Relaxed structures: Bi

In pure Bi, every Bi atom was replaced by In, Sn or Sb. Each began in the structure of Bi, and the atoms and the lattice relaxed within its symmetry.

In (R-3m), relaxed in PBE:
{"group": "R-3m", "cell": {"a": 3.607, "c": 7.435}, "sites": [["In", "3b", 0, 0, 0.5]]}
